Sb3GaS3Se3 (R3)

Sb3GaS3Se3 was derived from In3GaS3Se3 (R3; itself made from In2S3 by substitution) by replacing In by Sb.

Method
The geometry is from PBEsol (our DFT code, 420 eV cutoff) under symmetry constraints. Single-point runs followed with HLE16 (VASP). Values from the machine-learned potential SevenNet-l3i5 follow a separate relaxation.

Computing times, on virtual CPUs of a shared AMD EPYC server
Method | k-points | One run
PBEsol (our DFT code) | 5×5×5 | 39 s on 1 CPU
HLE16 (VASP) | 5×5×5 | not given
SevenNet-l3i5 | n/a | under 1 s on 1 CPU
One run is the wall time to compute the 10-atom cell from scratch, at fixed geometry with those k-points, plus any analysis of its bands, orbitals and charges, which differs between methods.

A machine-learned potential finds that this structure, once disturbed, distorts and gains at least 9 meV per atom. Spin-orbit coupling is left out of the properties listed below, though the crystal holds Sb. The formation energy's elemental references include the S8 molecule. HLE16 is the GGA HCTH with its exchange raised by a quarter and its correlation halved, for band gaps.

Structure
{"space_group": "R3 (No. 146, hexagonal axes)", "abc_angstrom": [6.826, 6.826, 19.035], "angles": [90, 90, 120], "sites": [["S", "9b", 0.3329, 0.049, 0.09], ["Ga", "3a", 0, 0, 0.1448], ["Se", "9b", 0.2751, 0.2961, 0.2497], ["Sb", "3a", 0, 0, 0.3506], ["Sb", "3a", 0, 0, 0.6492], ["Sb", "3a", 0, 0, 0.8363]]}

Stability
At 0 K, PBEsol finds it unstable against strain.

Properties
Property | PBEsol | SevenNet-l3i5 | HLE16
Band gap (eV) | 0.67 | n/a | 1.06
Formation energy (eV/atom) | −0.243 | −0.264 | n/a
Volume per atom (Å³) | 25.60 | 29.21 | n/a
Harmonic-mean electron mass (m_e) | 0.623 | n/a | 0.636

In PBEsol the gap is indirect; the valence edge is mainly S p and Se p. r2SCAN in our DFT code has no result, as it relaxes the crystal to another structure. The hybrid HSE06 in our DFT code has no result, as it relaxes the crystal to another structure.